Relaxed structures: Ni7Cu5

In Ni7Cu5, one Ni atom in 21 (site 3 of 5) was replaced by Al or Pt. All runs used one cell of 36 atoms, in which the atoms and the lattice relaxed.

Al substituting for Ni (site 3 of 5) in Ni7Cu5 (Pmm2), 1 in 21, spin-polarized, relaxed in r2SCAN:
{"group": "Pmm2", "cell": {"a": 7.454, "b": 7.491, "c": 7.044}, "sites": [["Al", "1b", 0, 0.5, 0.7288], ["Cu", "1b", 0, 0.5, 0.2449], ["Cu", "2f", 0.3341, 0.5, 0.2437], ["Cu", "2g", 0, 0.1625, 0.7405], ["Cu", "2h", 0.5, 0.3334, 0.9895], ["Cu", "4i", 0.1674, 0.332, 0.9927], ["Cu", "4i", 0.3333, 0.1645, 0.7398], ["Ni", "1c", 0.5, 0, 0.4837], ["Ni", "1c", 0.5, 0, 0.9996], ["Ni", "2e", 0.1664, 0, 0.4833], ["Ni", "2e", 0.167, 0, 0.9998], ["Ni", "2f", 0.3337, 0.5, 0.7331], ["Ni", "2g", 0, 0.1646, 0.2455], ["Ni", "2h", 0.5, 0.3332, 0.4916], ["Ni", "4i", 0.1676, 0.3302, 0.4888], ["Ni", "4i", 0.3349, 0.1643, 0.2445]]}

Al substituting for Ni (site 3 of 5) in Ni7Cu5 (Pmm2), 1 in 21, spin-polarized, relaxed in PBEsol:
{"group": "Pmm2", "cell": {"a": 7.419, "b": 7.449, "c": 7.025}, "sites": [["Al", "1b", 0, 0.5, 0.7285], ["Cu", "1b", 0, 0.5, 0.2454], ["Cu", "2f", 0.3341, 0.5, 0.2441], ["Cu", "2g", 0, 0.1624, 0.7403], ["Cu", "2h", 0.5, 0.3331, 0.9902], ["Cu", "4i", 0.1675, 0.3318, 0.9929], ["Cu", "4i", 0.3332, 0.1649, 0.7399], ["Ni", "1c", 0.5, 0, 0.486], ["Ni", "1c", 0.5, 0, 0.9973], ["Ni", "2e", 0.1668, 0, 0.4842], ["Ni", "2e", 0.1669, 0, 0.9989], ["Ni", "2f", 0.3339, 0.5, 0.7346], ["Ni", "2g", 0, 0.1651, 0.2443], ["Ni", "2h", 0.5, 0.3328, 0.4913], ["Ni", "4i", 0.1679, 0.3301, 0.4886], ["Ni", "4i", 0.3346, 0.1648, 0.2439]]}

Pt substituting for Ni (site 3 of 5) in Ni7Cu5 (Pmm2), 1 in 21, spin-polarized, relaxed in r2SCAN:
{"group": "Pmm2", "cell": {"a": 7.487, "b": 7.514, "c": 7.056}, "sites": [["Cu", "1b", 0, 0.5, 0.2434], ["Cu", "2f", 0.3347, 0.5, 0.2427], ["Cu", "2g", 0, 0.1594, 0.7401], ["Cu", "2h", 0.5, 0.3325, 0.9899], ["Cu", "4i", 0.1697, 0.3297, 0.9955], ["Cu", "4i", 0.3336, 0.1637, 0.7402], ["Ni", "1c", 0.5, 0, 0.4839], ["Ni", "1c", 0.5, 0, 0.9989], ["Ni", "2e", 0.1672, 0, 0.0009], ["Ni", "2e", 0.1676, 0, 0.4821], ["Ni", "2f", 0.339, 0.5, 0.7318], ["Ni", "2g", 0, 0.1641, 0.2455], ["Ni", "2h", 0.5, 0.3319, 0.4902], ["Ni", "4i", 0.1705, 0.3294, 0.4859], ["Ni", "4i", 0.3347, 0.1643, 0.2448], ["Pt", "1b", 0, 0.5, 0.7357]]}

Pt substituting for Ni (site 3 of 5) in Ni7Cu5 (Pmm2), 1 in 21, spin-polarized, relaxed in PBEsol:
{"group": "Pmm2", "cell": {"a": 7.442, "b": 7.473, "c": 7.036}, "sites": [["Cu", "1b", 0, 0.5, 0.2445], ["Cu", "2f", 0.3347, 0.5, 0.2437], ["Cu", "2g", 0, 0.1597, 0.74], ["Cu", "2h", 0.5, 0.3327, 0.99], ["Cu", "4i", 0.1695, 0.33, 0.9956], ["Cu", "4i", 0.3336, 0.1641, 0.7401], ["Ni", "1c", 0.5, 0, 0.4851], ["Ni", "1c", 0.5, 0, 0.9975], ["Ni", "2e", 0.1672, 0, 0.9996], ["Ni", "2e", 0.1676, 0, 0.4833], ["Ni", "2f", 0.3381, 0.5, 0.733], ["Ni", "2g", 0, 0.1645, 0.2446], ["Ni", "2h", 0.5, 0.3316, 0.4902], ["Ni", "4i", 0.1703, 0.329, 0.4863], ["Ni", "4i", 0.3348, 0.1648, 0.2437], ["Pt", "1b", 0, 0.5, 0.7354]]}
